Crystal record: Li2ThGeSeS3 (Pm)

Li2ThGeSeS3 was modelled from Li2ThSnSe4 (P2/m) by replacing Sn by Ge, then replacing 75% of the Se by S in an ordered pattern.

HSE06: hybrid DFT (our DFT code), gave the structure
r2SCAN: meta-GGA DFT (our DFT code), relaxed for itself
PET-MAD-S 1.6: machine-learned potential, relaxed for itself
revTPSS: meta-GGA DFT (VASP), at the HSE06 geometry

Computing times, on virtual CPUs of a shared AMD EPYC server
Method | k-points | One run
HSE06 (our DFT code) | 4×6×4 | 1.7 min on 2 CPUs
r2SCAN (our DFT code) | 4×6×4 | 50 s on 1 CPU
revTPSS (VASP) | 4×6×4 | not given
TASK (VASP) | 4×6×4 | not given
DD-r2SCANH (our DFT code) | 2×3×2 | 55 s on 1 CPU
PET-MAD-S 1.6 | n/a | under 1 s on 1 CPU
One run is the wall time to compute the 8-atom cell from scratch, at fixed geometry with those k-points, plus any analysis of its bands, orbitals and charges, which differs between methods. One run of DD-r2SCANH (our DFT code) leaves out the run for its permittivity.

Spin-orbit coupling is left out of the properties listed below, though the crystal holds Th. The formation energy's elemental references include the S8 molecule.

The crystal is monoclinic (Pm). Its primitive cell in fractional coordinates:
a, b, c = 6.514, 4.084, 6.91 Å; α, β, γ = 90°, 105.49°, 90°
Li 0.9403 0 0.9167
Li 0.0061 0.5 0.5161
S 0.2553 0 0.78
S 0.2829 0.5 0.2953
S 0.7568 0.5 0.7545
Se 0.767 0 0.2529
Ge 0.4958 0 0.4835
Th 0.4957 0.5 0.001

Th has 4 S at 2.71 to 2.77 and 2 Se at 2.95 Å; Ge has 5 S at 2.61 to 2.98 and 1 Se at 2.68 Å.

At 0 K, HSE06 finds it unstable, with imaginary vibration at the zone centre (down to 48i cm⁻¹).

Property | HSE06 | r2SCAN | PET-MAD-S 1.6 | revTPSS
Band gap (eV) | 1.79 | 1.48 | n/a | 1.26
Formation energy (eV/atom) | −1.342 | −1.399 | −1.437 | n/a
Volume per atom (Å³) | 22.14 | 22.21 | 21.58 | n/a
Harmonic-mean electron mass (m_e) | n/a | 0.754 | n/a | 0.772
Harmonic-mean hole mass (m_e) | n/a | 0.45 | n/a | 0.45

In HSE06 the gap is indirect.